Crystal record: Nb2WReS8 (Amm2)

Nb2WReS8 was modelled from Nb2WReSe8 (Pmm2; itself made from WSe2 by substitution) by replacing Se by S, then rearranging the Nb and W atoms into a pattern of space group Amm2.

r2SCAN+rVV10: meta-GGA DFT (our DFT code), gave the structure
HSE06: hybrid DFT (our DFT code), at the r2SCAN+rVV10 geometry
rVV10: plane-wave DFT (our DFT code), relaxed for itself

Computing times, on virtual CPUs of a shared AMD EPYC server
Method | k-points | One run
r2SCAN+rVV10 (our DFT code) | 6×6×3 | 2.6 min on 2 CPUs
r2SCAN+rVV10 (VASP) | 6×6×3 | not given
rVV10 (our DFT code) | 6×6×3 | 87 s on 2 CPUs
r2SCAN (our DFT code) | 6×6×3 | 80 s on 2 CPUs
HSE06 (our DFT code) | 6×6×3 | 1.9 min on 12 CPUs
One run is the wall time to compute the 24-atom cell from scratch, at fixed geometry with those k-points, plus any analysis of its bands, orbitals and charges, which differs between methods.

The formation energy's elemental references include the S8 molecule. HSE06 tends to make a metal's bands too wide and its moments too large, so a GGA is often nearer to measurement. The density of states is a broadened average over interpolated bands, and can be 20% or more from the value at the Fermi level itself.

data_Nb2WReS8
_symmetry_space_group_name_H-M 'Amm2'
_symmetry_Int_Tables_number 38
_cell_length_a 12.171
_cell_length_b 6.497
_cell_length_c 11.189
_cell_angle_alpha 90
_cell_angle_beta 90
_cell_angle_gamma 90
loop_
_atom_site_label
_atom_site_fract_x
_atom_site_fract_y
_atom_site_fract_z
S1 0.1263 0 0.162
S2 0.1233 0 0.6646
S3 0.3728 0.2527 0.0849
S4 0.1278 0.2549 0.419
S5 0.3728 0 0.8322
S6 0.3656 0 0.3339
Nb1 0.5 0 0.173
W1 0.5 0 0.6671
Nb2 0.5 0.2411 0.4142
W2 0 0 0.8339
Nb3 0 0 0.3329
Re1 0 0.248 0.0821

In r2SCAN+rVV10 another ordering, of space group Pmm2, lies 42 meV/atom lower.

Method | Formation energy (eV/atom) | Volume per atom (Å³) | Density of states within 0.4 eV of E_F (states/eV per atom)
r2SCAN+rVV10 | −1.072 | 18.43 | 0.33
HSE06 | n/a | n/a | 0.24
rVV10 | −0.969 | 18.96 | 0.39

It has no band gap in r2SCAN+rVV10. It has none in HSE06 either. The tight-binding model GFN1-xTB disagrees on the density of states within 0.4 eV of E_F, giving 0.57 states/eV per atom.